Relaxed structures: BaHg

Biaxial strain was applied to BaHg in the (001) plane. Positive strain is tensile. The atoms and the rest of the lattice relaxed, so that the only stress is the imposed one.

BaHg (Pm-3m), relaxed in optB86b-vdW (VASP):
{"group": "Pm-3m", "cell": {"a": 4.111}, "sites": [["Ba", "1a", 0, 0, 0], ["Hg", "1b", 0.5, 0.5, 0.5]]}

BaHg (Pm-3m), relaxed in PBE+D4 (CP2K):
{"group": "Pm-3m", "cell": {"a": 4.145}, "sites": [["Ba", "1a", 0, 0, 0], ["Hg", "1b", 0.5, 0.5, 0.5]]}

BaHg (Pm-3m), -1% biaxial strain in the (001) plane, relaxed in PBE (GPAW):
{"group": "P4/mmm", "cell": {"a": 4.169, "c": 4.242}, "sites": [["Ba", "1a", 0, 0, 0], ["Hg", "1d", 0.5, 0.5, 0.5]]}

BaHg (Pm-3m), -1% biaxial strain in the (001) plane, relaxed in optB86b-vdW (VASP):
{"group": "P4/mmm", "cell": {"a": 4.07, "c": 4.144}, "sites": [["Ba", "1a", 0, 0, 0], ["Hg", "1d", 0.5, 0.5, 0.5]]}

BaHg (Pm-3m), -1% biaxial strain in the (001) plane, relaxed in PBE+D4 (CP2K):
{"group": "P4/mmm", "cell": {"a": 4.103, "c": 4.177}, "sites": [["Ba", "1a", 0, 0, 0], ["Hg", "1d", 0.5, 0.5, 0.5]]}

BaHg (Pm-3m), +1% biaxial strain in the (001) plane, relaxed in PBE (GPAW):
{"group": "P4/mmm", "cell": {"a": 4.253, "c": 4.184}, "sites": [["Ba", "1a", 0, 0, 0], ["Hg", "1d", 0.5, 0.5, 0.5]]}

BaHg (Pm-3m), +1% biaxial strain in the (001) plane, relaxed in optB86b-vdW (VASP):
{"group": "P4/mmm", "cell": {"a": 4.152, "c": 4.082}, "sites": [["Ba", "1a", 0, 0, 0], ["Hg", "1d", 0.5, 0.5, 0.5]]}

BaHg (Pm-3m), +1% biaxial strain in the (001) plane, relaxed in PBE+D4 (CP2K):
{"group": "P4/mmm", "cell": {"a": 4.186, "c": 4.116}, "sites": [["Ba", "1a", 0, 0, 0], ["Hg", "1d", 0.5, 0.5, 0.5]]}

BaHg (Pm-3m), +2% biaxial strain in the (001) plane, relaxed in PBE (GPAW):
{"group": "P4/mmm", "cell": {"a": 4.295, "c": 4.159}, "sites": [["Ba", "1a", 0, 0, 0], ["Hg", "1d", 0.5, 0.5, 0.5]]}

BaHg (Pm-3m), +2% biaxial strain in the (001) plane, relaxed in optB86b-vdW (VASP):
{"group": "P4/mmm", "cell": {"a": 4.194, "c": 4.054}, "sites": [["Ba", "1a", 0, 0, 0], ["Hg", "1d", 0.5, 0.5, 0.5]]}

BaHg (Pm-3m), +2% biaxial strain in the (001) plane, relaxed in r2SCAN (VASP):
{"group": "P4/mmm", "cell": {"a": 4.24, "c": 4.103}, "sites": [["Ba", "1a", 0, 0, 0], ["Hg", "1d", 0.5, 0.5, 0.5]]}

BaHg (Pm-3m), +2% biaxial strain in the (001) plane, relaxed in PBE+D4 (CP2K):
{"group": "P4/mmm", "cell": {"a": 4.228, "c": 4.089}, "sites": [["Ba", "1a", 0, 0, 0], ["Hg", "1d", 0.5, 0.5, 0.5]]}

BaHg (Pm-3m), +2% biaxial strain in the (001) plane, other dimensions held, relaxed in PBE (GPAW):
{"group": "P4/mmm", "cell": {"a": 4.295, "c": 4.211}, "sites": [["Ba", "1a", 0, 0, 0], ["Hg", "1d", 0.5, 0.5, 0.5]]}

BaHg (Pm-3m), +2% biaxial strain in the (001) plane, other dimensions held, relaxed in optB86b-vdW (VASP):
{"group": "P4/mmm", "cell": {"a": 4.194, "c": 4.111}, "sites": [["Ba", "1a", 0, 0, 0], ["Hg", "1d", 0.5, 0.5, 0.5]]}

BaHg (Pm-3m), +2% biaxial strain in the (001) plane, other dimensions held, relaxed in PBE+D4 (CP2K):
{"group": "P4/mmm", "cell": {"a": 4.228, "c": 4.145}, "sites": [["Ba", "1a", 0, 0, 0], ["Hg", "1d", 0.5, 0.5, 0.5]]}
